Relaxed structures: KTaO3

Superlattices of KTaO3 and AgTaO3 were built with (001) interfaces. Each has n planes of K and then n of Ag, and n was varied. Each stands free: its atoms and lattice relaxed, so the two kinds of layer share one in-plane lattice. The two pure crystals are given unstrained, in the same structure.

KAgTa2O6 (P4/mmm), 2 + 2 superlattice, relaxed in PBE:
{"group": "P4/mmm", "cell": {"a": 4.009, "c": 16.03}, "sites": [["Ag", "2h", 0.5, 0.5, 0.1248], ["K", "2h", 0.5, 0.5, 0.3742], ["O", "2e", 0, 0.5, 0.5], ["O", "2f", 0, 0.5, 0], ["O", "2g", 0, 0, 0.1244], ["O", "2g", 0, 0, 0.3743], ["O", "4i", 0, 0.5, 0.2491], ["Ta", "1a", 0, 0, 0], ["Ta", "1b", 0, 0, 0.5], ["Ta", "2g", 0, 0, 0.2484]]}

AgTaO3 (Pm-3m), unstable to distortion according to a learned potential, relaxed in PBE:
{"group": "Pm-3m", "cell": {"a": 3.993}, "sites": [["Ag", "1b", 0.5, 0.5, 0.5], ["O", "3d", 0, 0, 0.5], ["Ta", "1a", 0, 0, 0]]}
